Computed properties of TaNbMo2 (Pm)

TaNbMo2 was derived from TiNbMo2 (Pm; itself made from Mo by substitution) by replacing Ti by Ta.

How was it computed?
The geometry is from r2SCAN (our DFT code, 500 eV cutoff) under symmetry constraints. Values from PBEsol (our DFT code) follow a separate relaxation.

Computing times, on virtual CPUs of a shared AMD EPYC server
Method | k-points | One run
r2SCAN (our DFT code) | 13×8×7 | 1.9 min on 1 CPU
PBEsol (our DFT code) | 13×8×7 | 55 s on 1 CPU
revTPSS (VASP) | 13×8×7 | not given
OFR2 (VASP) | 13×8×7 | not given
HSE06 (our DFT code) | 11×7×6 | 63 s on 4 CPUs
One run is the wall time to compute the 4-atom cell from scratch, at fixed geometry with those k-points, plus any analysis of its bands, orbitals and charges, which differs between methods.

The plasma energy is the unscreened one, from the bands' slopes on the Fermi surface, which was sampled on a fine grid of its own, and not on the k-mesh. It is not the plasmon's energy, which is shifted by transitions between bands. Among metals that have been measured, Drude fits to optical data mostly come within 10% of such values for simple and noble metals. They are up to about 40% lower for transition metals and their compounds, and lower still for strongly correlated ones. The mean over directions is a root mean square. Spin-orbit coupling can matter with Ta: in tests on metals with 5d elements, it lowered the plasma energy by 5% typically and 17% at most. The resistivity is only the part that phonons cause in a perfect, ordered crystal, by the Boltzmann equation with harmonic phonons and no thermal expansion. In tests, half of 74 compounds measured 1.1 to 2 times r2SCAN's value, or 1.2 to 2.1 times PBEsol's, in part from their defects. A quarter measured more, carbides often several times as much, and a few about a third less than was computed. Spin-orbit coupling is left out, and can matter with Ta: in tests with Ta, W, Re, Ir and Pt, leaving it out put the resistivity 4 to 36% low. The mean over directions is the inverse of the mean conductivity, and is near a polycrystal's value.

Where are the atoms?
Monoclinic, Pm (No. 6), with a = 2.844 Å, b = 4.520 Å, c = 5.283 Å, β = 100.9°
Ta 1a (0.994, 0, 0.004)
Nb 1b (0.260, 1/2, 0.747)
Mo 1a (0.502, 0, 0.498), 1b (0.744, 1/2, 0.252)

What does the calculation predict?
Formation energy (eV/atom): r2SCAN gives −0.098, PBEsol gives −0.098
Volume per atom (Å³): r2SCAN gives 16.68, PBEsol gives 16.32
Resistivity from phonons at 300 K (mean over directions), in μΩ cm: r2SCAN gives 6.8, PBEsol gives 5.5
Drude plasma energy (mean over directions), in eV: r2SCAN gives 7.45, PBEsol gives 7.62

It has no band gap in r2SCAN, and the states at the Fermi level are mainly Mo d, Nb d and Ta d. It has none in HSE06 either.

What is known of its stability?
At 0 K, r2SCAN finds no imaginary vibration in a supercell of 120 atoms.